Relaxed structures: Ga4B2N3Sb3

In Ga4B2N3Sb3, every Sb atom was replaced by P or As. Each began in the structure of Ga4B2N3Sb3, and the atoms and the lattice relaxed within its symmetry.

Ga4B2N3Sb3 (Cm), unstable to distortion according to a learned potential, relaxed in r2SCAN (VASP):
{"group": "Cm", "cell": {"a": 18.297, "b": 3.025, "c": 7.383, "beta": 93.32}, "sites": [["B", "2a", 0.2413, 0.5, 0.4876], ["B", "2a", 0.3867, 0.5, 0.5467], ["Ga", "2a", 0.0354, 0.5, 0.615], ["Ga", "2a", 0.1595, 0, 0.3182], ["Ga", "2a", 0.1878, 0, 0.662], ["Ga", "2a", 0.3849, 0, 0.8521], ["N", "2a", 0.0872, 0, 0.5397], ["N", "2a", 0.3144, 0.5, 0.4944], ["N", "2a", 0.4263, 0, 0.5983], ["Sb", "2a", 0.0757, 0.5, 0.0087], ["Sb", "2a", 0.2536, 0, 0.988], ["Sb", "2a", 0.4471, 0.5, 0.1393]]}

Ga4B2N3As3 (Cm), unstable to distortion according to a learned potential, relaxed in PBEsol (VASP):
{"group": "Cm", "cell": {"a": 17.977, "b": 2.857, "c": 6.796, "beta": 93.43}, "sites": [["As", "2a", 0.0676, 0.5, 0.0145], ["As", "2a", 0.2547, 0, 0.9987], ["As", "2a", 0.4546, 0.5, 0.1392], ["B", "2a", 0.2406, 0.5, 0.4678], ["B", "2a", 0.3881, 0.5, 0.5391], ["Ga", "2a", 0.0353, 0.5, 0.6306], ["Ga", "2a", 0.1558, 0, 0.298], ["Ga", "2a", 0.1917, 0, 0.6745], ["Ga", "2a", 0.3808, 0, 0.8767], ["N", "2a", 0.0903, 0, 0.5396], ["N", "2a", 0.3149, 0.5, 0.4704], ["N", "2a", 0.4255, 0, 0.6011]]}

Ga4B2N3As3 (Cm), held on the lattice of Ga4B2N3Sb3, relaxed in r2SCAN (VASP):
{"group": "Cm", "cell": {"a": 18.298, "b": 3.024, "c": 7.384, "beta": 93.32}, "sites": [["As", "2a", 0.0574, 0.5, 0.0091], ["As", "2a", 0.2526, 0, 0.9556], ["As", "2a", 0.4545, 0.5, 0.0947], ["B", "2a", 0.2495, 0.5, 0.4964], ["B", "2a", 0.392, 0.5, 0.5548], ["Ga", "2a", 0.0386, 0.5, 0.6516], ["Ga", "2a", 0.1441, 0, 0.3021], ["Ga", "2a", 0.1916, 0, 0.6535], ["Ga", "2a", 0.3822, 0, 0.869], ["N", "2a", 0.0887, 0, 0.5621], ["N", "2a", 0.3208, 0.5, 0.4883], ["N", "2a", 0.4281, 0, 0.6127]]}

Ga4B2N3As3 (Cm), held on the lattice of Ga4B2N3Sb3, relaxed in PBEsol (VASP):
{"group": "Cm", "cell": {"a": 18.226, "b": 3.005, "c": 7.21, "beta": 93.9}, "sites": [["As", "2a", 0.0697, 0.5, 0.0059], ["As", "2a", 0.2535, 0, 0.9753], ["As", "2a", 0.4573, 0.5, 0.1059], ["B", "2a", 0.2415, 0.5, 0.4843], ["B", "2a", 0.3877, 0.5, 0.5537], ["Ga", "2a", 0.0362, 0.5, 0.6338], ["Ga", "2a", 0.1555, 0, 0.3059], ["Ga", "2a", 0.1893, 0, 0.6672], ["Ga", "2a", 0.3812, 0, 0.8682], ["N", "2a", 0.0878, 0, 0.5499], ["N", "2a", 0.3148, 0.5, 0.4926], ["N", "2a", 0.4255, 0, 0.6072]]}
